Relaxed structures: Ba2MgGa3Al4

One point defect at a time was put into Ba2MgGa3Al4: Al vacancy (site 2 of 3); Al vacancy (site 3 of 3); Ga vacancy (5-fold site). The perfect cell has 30 atoms. Its lattice was held, and the atoms relaxed.

Ba2MgGa3Al4 (P-4m2), relaxed in r2SCAN:
{"group": "P-4m2", "cell": {"a": 4.547, "c": 11.357}, "sites": [["Al", "1c", 0.5, 0.5, 0.5], ["Al", "1d", 0, 0, 0.5], ["Al", "2g", 0, 0.5, 0.8612], ["Ba", "2g", 0, 0.5, 0.258], ["Ga", "1b", 0.5, 0.5, 0], ["Ga", "2g", 0, 0.5, 0.6277], ["Mg", "1a", 0, 0, 0]]}

Ba2MgGa3Al4 (P-4m2), relaxed in PBEsol:
{"group": "P-4m2", "cell": {"a": 4.501, "c": 11.248}, "sites": [["Al", "1c", 0.5, 0.5, 0.5], ["Al", "1d", 0, 0, 0.5], ["Al", "2g", 0, 0.5, 0.8601], ["Ba", "2g", 0, 0.5, 0.2588], ["Ga", "1b", 0.5, 0.5, 0], ["Ga", "2g", 0, 0.5, 0.6281], ["Mg", "1a", 0, 0, 0]]}

A neutral Al vacancy (site 2 of 3) in Ba2MgGa3Al4 (P-4m2), 30-atom cell, relaxed in r2SCAN:
{"group": "C222", "cell": {"a": 6.431, "b": 19.292, "c": 11.357}, "sites": [["Al", "2c", 0, 0.5, 0.5], ["Al", "4h", 0, 0.1679, 0.5], ["Al", "4h", 0, 0.3277, 0.5], ["Al", "4k", 0.25, 0.25, 0.8642], ["Al", "8l", 0.2499, 0.0827, 0.1426], ["Ba", "4k", 0.25, 0.25, 0.2526], ["Ba", "8l", 0.2456, 0.0823, 0.7341], ["Ga", "2b", 0, 0.5, 0], ["Ga", "4g", 0, 0.1648, 0], ["Ga", "4k", 0.25, 0.25, 0.6311], ["Ga", "8l", 0.236, 0.4113, 0.3769], ["Mg", "2a", 0, 0, 0], ["Mg", "4g", 0, 0.3362, 0]]}

A neutral Al vacancy (site 2 of 3) in Ba2MgGa3Al4 (P-4m2), 30-atom cell, relaxed in PBEsol:
{"group": "C222", "cell": {"a": 6.366, "b": 19.098, "c": 11.248}, "sites": [["Al", "2c", 0, 0.5, 0.5], ["Al", "4h", 0, 0.1681, 0.5], ["Al", "4h", 0, 0.3283, 0.5], ["Al", "4k", 0.25, 0.25, 0.8641], ["Al", "8l", 0.2491, 0.0825, 0.1444], ["Ba", "4k", 0.25, 0.25, 0.2534], ["Ba", "8l", 0.2472, 0.0827, 0.7343], ["Ga", "2b", 0, 0.5, 0], ["Ga", "4g", 0, 0.1644, 0], ["Ga", "4k", 0.25, 0.25, 0.6321], ["Ga", "8l", 0.241, 0.4128, 0.3775], ["Mg", "2a", 0, 0, 0], ["Mg", "4g", 0, 0.3367, 0]]}

A neutral Al vacancy (site 3 of 3) in Ba2MgGa3Al4 (P-4m2), 30-atom cell, relaxed in r2SCAN:
29
Lattice="-4.5473 4.5473 0 -4.5473 -9.0945 0 0 0 11.3568" pbc="T T T"
Ga -2.274 -2.274 0.035
Ga -6.708 -2.268 0.111
Ga -2.386 2.268 0.111
Al -2.319 -4.566 1.536
Al -6.821 -4.547 1.496
Al -2.228 0.019 1.536
Ba -4.524 -2.284 2.918
Ba -4.571 2.284 2.918
Ba -4.547 -6.821 2.987
Ga -6.821 -4.547 4.201
Ga -6.808 0.003 4.218
Ga -2.286 -0.003 4.218
Al -4.537 -4.548 5.667
Al -6.81 -2.279 5.66
Al -2.274 -2.274 5.696
Al -4.547 0 5.692
Al -0.011 0 5.667
Al -2.285 2.279 5.66
Ga -4.547 -6.821 7.076
Ga -4.536 -2.288 7.169
Ga -4.558 2.288 7.169
Ba -6.821 -4.547 8.404
Ba -6.803 -0.058 8.451
Ba -2.291 0.058 8.451
Al -4.533 -2.485 9.914
Al -4.561 2.485 9.914
Mg -4.544 -8.567 11.18
Mg -4.551 -5.075 11.18
Mg -4.547 0 11.347

A neutral Al vacancy (site 3 of 3) in Ba2MgGa3Al4 (P-4m2), 30-atom cell, relaxed in PBEsol:
29
Lattice="-4.5014 4.5014 0 -4.5014 -9.0027 0 0 0 11.2476" pbc="T T T"
Ga -2.251 -2.251 0.033
Ga -6.633 -2.242 0.1
Ga -2.37 2.242 0.1
Al -6.752 -4.501 1.479
Al -2.321 -4.51 1.521
Al -2.18 0.009 1.521
Ba -4.485 -2.254 2.903
Ba -4.518 2.254 2.903
Ba -4.501 -6.752 2.956
Ga -6.752 -4.501 4.149
Ga -6.745 0.001 4.168
Ga -2.258 -0.001 4.168
Al -4.509 -8.987 5.626
Al -6.746 -6.745 5.619
Al -4.494 -4.517 5.626
Al -6.758 -2.258 5.619
Al -2.251 -2.251 5.641
Al -4.501 0 5.638
Ga -4.501 -6.752 7.112
Ga -4.495 -2.268 7.114
Ga -4.508 2.268 7.114
Ba -6.752 -4.501 8.312
Ba -6.718 -0.045 8.361
Ba -2.284 0.045 8.361
Al -4.483 -2.47 9.811
Al -4.52 2.47 9.811
Mg -4.493 -8.435 11.019
Mg -4.51 -5.069 11.019
Mg -4.501 0 11.239

A neutral Ga vacancy (5-fold site) in Ba2MgGa3Al4 (P-4m2), 30-atom cell, relaxed in r2SCAN:
29
Lattice="-4.5473 4.5473 0 -4.5473 -9.0945 0 0 0 11.3568" pbc="T T T"
Mg -4.544 -4.532 0.01
Ga -6.821 -2.269 0.041
Mg -4.547 0 0.001
Ga -2.274 2.269 0.041
Mg -4.55 4.532 0.01
Al -6.821 -4.547 1.581
Al -6.812 -0.008 1.581
Al -2.283 0.008 1.581
Ba -4.547 -6.821 2.882
Ba -4.542 -2.272 2.893
Ba -4.552 2.272 2.893
Ga -2.288 -4.559 4.242
Ga -6.821 -4.547 4.224
Ga -2.26 0.012 4.242
Al -6.803 -6.808 5.669
Al -4.559 -4.567 5.669
Al -9.083 -4.528 5.669
Al -6.839 -2.287 5.669
Al -2.274 -2.274 5.674
Al -4.547 0 5.674
Ga -4.589 -2.317 7.11
Ga -4.506 2.317 7.11
Ba -2.287 -4.565 8.41
Ba -6.821 -4.547 8.441
Ba -2.261 0.017 8.41
Al -4.547 -2.266 9.785
Al -4.547 2.266 9.785
Al -4.547 -6.821 9.853
Ga -2.274 -2.274 11.353

A neutral Ga vacancy (5-fold site) in Ba2MgGa3Al4 (P-4m2), 30-atom cell, relaxed in PBEsol:
29
Lattice="-4.5014 4.5014 0 -4.5014 -9.0027 0 0 0 11.2476" pbc="T T T"
Ga -6.735 -6.757 0.014
Ga -2.251 -2.251 0.001
Ga -6.769 -2.246 0.014
Mg -4.501 0 0.003
Al -6.752 -4.501 1.569
Al -6.747 -0.006 1.577
Al -2.256 0.006 1.577
Ba -4.501 -6.752 2.86
Ba -4.503 -2.256 2.895
Ba -4.5 2.256 2.895
Ga -6.752 -4.501 4.197
Ga -2.265 -4.514 4.197
Ga -2.236 0.013 4.197
Al -2.251 -2.251 5.622
Al -4.501 0 5.624
Al -4.5 -8.91 5.658
Al -6.661 -6.749 5.656
Al -4.503 -4.594 5.658
Al -6.843 -2.254 5.656
Ga -4.555 -2.306 7.039
Ga -4.447 2.306 7.039
Ba -6.737 0.01 8.329
Ba -2.266 -0.01 8.329
Ba -6.752 -4.501 8.355
Al -4.501 -6.752 9.601
Al -4.508 -2.257 9.683
Al -4.495 2.257 9.683
Mg -4.507 -8.969 11.237
Mg -4.496 -4.535 11.237
